Relaxed structures: Al2SeS

In a sheet of Al2SeS, one Se atom in 9 was replaced by P, Br or Sb. All runs used one cell of 36 atoms, in which the atoms and the in-plane lattice relaxed.

P substituting for Se in a sheet of Al2SeS, 1 in 9, spin-polarized, relaxed in PBE (VASP):
36
Lattice="11.0572 0 0 -5.5286 9.5758 0 0 0 17.8116" pbc="T T F"
S 3.694 2.121 6.488
S 7.363 2.121 6.488
S -1.841 5.331 6.488
S 1.841 5.331 6.488
S 5.529 5.32 6.529
S -3.676 8.508 6.488
S 0 8.512 6.526
S 3.676 8.508 6.488
S 0 2.128 6.582
Al 3.68 0.003 7.527
Al 7.377 0.003 7.527
Al 1.881 3.214 7.513
Al 5.529 3.182 7.529
Al 9.176 3.214 7.513
Al -3.677 6.389 7.529
Al 0 6.377 7.527
Al 3.677 6.389 7.529
Al 5.529 9.532 7.513
Al 3.672 0.008 10.122
Al 7.385 0.008 10.122
Al 1.893 3.221 10.122
Al 5.529 3.176 10.121
Al 9.164 3.221 10.122
Al -3.672 6.392 10.121
Al 0 6.368 10.122
Al 3.672 6.392 10.121
Al 5.529 9.518 10.122
P 0 2.128 10.887
Se 3.696 2.125 11.342
Se 7.361 2.125 11.342
Se -1.845 5.33 11.342
Se 1.845 5.33 11.342
Se 5.529 5.32 11.298
Se -3.678 8.505 11.342
Se 0 8.512 11.299
Se 3.678 8.505 11.342

Br substituting for Se in a sheet of Al2SeS, 1 in 9, spin-polarized, relaxed in PBE (VASP):
36
Lattice="11.0048 0 0 -5.5024 9.5305 0 0 0 17.8116" pbc="T T F"
S 0 2.118 6.51
S 3.683 2.113 6.485
S 7.322 2.113 6.485
S -1.837 5.31 6.485
S 1.837 5.31 6.485
S 5.502 5.295 6.525
S -3.657 8.462 6.485
S 0 8.472 6.516
S 3.657 8.462 6.485
Al 3.661 0.004 7.513
Al 7.344 0.004 7.513
Al 1.86 3.192 7.468
Al 5.502 3.185 7.548
Al 9.145 3.192 7.468
Al 0 6.345 7.513
Al 3.676 6.349 7.548
Al 7.329 6.349 7.548
Al 5.502 9.501 7.468
Al 2.035 3.293 10.026
Al 8.97 3.293 10.026
Al 5.502 9.299 10.026
Al 3.662 0.003 10.1
Al 7.342 0.003 10.1
Al 5.502 3.195 10.131
Al 0 6.347 10.1
Al 3.684 6.345 10.131
Al 7.321 6.345 10.131
Br 0 2.118 11.199
Se 0 8.472 11.311
Se 3.663 2.104 11.366
Se 7.342 2.104 11.366
Se -1.819 5.297 11.366
Se 1.819 5.297 11.366
Se 5.502 5.295 11.379
Se -3.659 8.483 11.366
Se 3.659 8.483 11.366

Sb substituting for Se in a sheet of Al2SeS, 1 in 9, spin-polarized, relaxed in PBE (VASP):
36
Lattice="11.0267 0 0 -5.5134 9.5494 0 0 0 17.8116" pbc="T T F"
S 0 2.122 6.444
S 5.513 5.305 6.443
S 3.672 2.122 6.495
S 7.355 2.122 6.495
S -1.835 5.302 6.495
S 1.835 5.302 6.495
S -3.677 8.492 6.495
S 0 8.488 6.464
S 3.677 8.492 6.495
Al 0 0.022 7.504
Al -1.819 3.172 7.504
Al 1.819 3.172 7.504
Al 5.513 3.198 7.491
Al 0 6.378 7.506
Al 3.689 6.359 7.491
Al 7.338 6.359 7.491
Al -1.828 9.544 7.506
Al 1.828 9.544 7.506
Al 0 0.07 10.1
Al -1.777 3.148 10.1
Al 1.778 3.148 10.1
Al 5.513 3.205 10.079
Al 0 6.379 10.096
Al 3.694 6.355 10.079
Al 7.332 6.355 10.079
Al -1.827 9.543 10.096
Al 1.827 9.543 10.096
Se 3.679 2.126 11.287
Se 7.348 2.126 11.287
Se -1.843 5.306 11.287
Se 1.843 5.306 11.287
Se 5.513 5.305 11.325
Se -3.677 8.484 11.287
Se 0 8.488 11.328
Se 3.677 8.484 11.287
Sb 0 2.122 11.876
